Relaxed structures: Li2FeCl4

One point defect at a time was put into Li2FeCl4: Li vacancy; Cl-on-Li antisite; Fe-on-Li antisite. The perfect cell has 28 atoms. Its lattice was held, and the atoms relaxed.

A neutral Li vacancy in Li2FeCl4 (Cmmm), 28-atom cell, spin-polarized, relaxed in PBEsol:
{"group": "C2/m", "cell": {"a": 12.487, "b": 14.026, "c": 7.225, "beta": 125.35}, "sites": [["Cl", "4i", 0.2449, 0, 0.2373], ["Cl", "4i", 0.2489, 0, 0.7548], ["Cl", "8j", 0.0148, 0.3755, 0.7713], ["Cl", "8j", 0.015, 0.1241, 0.7632], ["Cl", "8j", 0.2482, 0.2508, 0.7707], ["Fe", "8j", 0.2456, 0.3845, 0.992], ["Li", "2a", 0, 0, 0], ["Li", "2b", 0, 0.5, 0], ["Li", "2c", 0, 0, 0.5], ["Li", "4g", 0, 0.2529, 0], ["Li", "4h", 0, 0.2573, 0.5]]}

A neutral Cl-on-Li antisite in Li2FeCl4 (Cmmm), 28-atom cell, spin-polarized, relaxed in PBEsol:
28
Lattice="-7.2248 0 0 3.6124 -5.0921 7.0131 3.6124 5.0921 7.0131" pbc="T T T"
Cl -1.654 0.325 1.581
Cl -5.427 0.115 1.681
Cl -0.265 -1.779 3.351
Fe -0.037 0.446 3.567
Li 1.386 -3.072 4.783
Cl 1.839 0.153 5.028
Li -1.852 -2.456 5.111
Cl -1.769 0.303 5.144
Li 2.006 2.58 5.171
Cl 0.125 -2.337 6.636
Fe 0.087 0.24 6.583
Cl -3.492 -2.593 6.849
Cl 0.13 2.545 6.812
Fe -3.41 -5.056 7.009
Cl -3.55 2.729 7.062
Cl -1.397 -0.141 8.335
Cl 1.672 0.068 8.433
Li -1.654 -2.55 8.523
Li 1.905 -2.357 8.484
Li 1.744 2.72 8.567
Li -2.192 2.043 8.852
Cl 0.103 -2.357 10.307
Cl 3.775 -2.443 10.306
Cl 3.915 0.619 10.312
Cl -0.126 2.32 10.339
Fe 0.179 -0.055 10.387
Cl 1.716 0.102 12.226
Cl 5.809 -0.142 12.348

A neutral Fe-on-Li antisite in Li2FeCl4 (Cmmm), 28-atom cell, spin-polarized, relaxed in PBEsol:
{"group": "C2/m", "cell": {"a": 12.487, "b": 14.026, "c": 7.225, "beta": 125.35}, "sites": [["Cl", "4i", 0.2427, 0.5, 0.7329], ["Cl", "4i", 0.2459, 0.5, 0.2316], ["Cl", "8j", 0.0042, 0.3779, 0.7476], ["Cl", "8j", 0.0134, 0.1217, 0.7652], ["Cl", "8j", 0.2491, 0.2508, 0.2245], ["Fe", "2d", 0, 0.5, 0.5], ["Fe", "8j", 0.2431, 0.3866, 0.9817], ["Li", "2a", 0, 0, 0], ["Li", "2b", 0, 0.5, 0], ["Li", "2c", 0, 0, 0.5], ["Li", "4g", 0, 0.2427, 0], ["Li", "4h", 0, 0.243, 0.5]]}
